Zn4SnSiO8 (I-4)

The starting structure is that of Zn2SiO4 (I-42d), with 1/2 of the Si replaced by Sn in one ordered arrangement.

The geometry is from PBEsol (VASP, 520 eV cutoff) under symmetry constraints. Single-point runs followed with the hybrid HSE06@PBE (GPAW). Values from the machine-learned potential MACE-MPA-0 follow a separate relaxation.

Computing times, on virtual CPUs of a shared server
Method | k-points | One run
PBEsol (VASP) | 6×6×6 | not given
HSE06@PBE (GPAW) | 3×3×3 | 4.2 min on 4 CPUs
MACE-MPA-0 | n/a | under 1 s on 1 CPU
One run is the wall time to compute the 14-atom cell from scratch, at fixed geometry with those k-points, plus any analysis of its bands, orbitals and charges, which differs between methods.

Tetragonal, I-4 (No. 82), with a = 7.163 Å, c = 6.749 Å
O 8g (0.021, 0.224, 0.662), 8g (0.022, 0.305, 0.118)
Si 2c (0, 1/2, 1/4)
Zn 8g (0.250, 0.142, 0.111)
Sn 2b (0, 0, 1/2)

Zn has 4 O at 1.94 to 2.00 Å; Si has 4 O at 1.66 Å; Sn has 4 O at 1.95 Å.

Property | Method and value
Band gap (eV) | PBEsol gives 1.71, HSE06@PBE gives 3.60
Formation energy (eV/atom) | PBEsol gives −1.753, MACE-MPA-0 gives −1.842
Volume per atom (Å³) | PBEsol gives 12.37, MACE-MPA-0 gives 12.89
Bulk modulus (GPa) | MACE-MPA-0 gives 110
Harmonic-mean electron mass (m_e) | PBEsol gives 0.252

In PBEsol the gap is nearly direct; the valence edge is mainly O p and Zn d; the conduction edge is mainly O s and Zn s.

At 0 K, MACE-MPA-0 finds no imaginary vibration at the zone centre.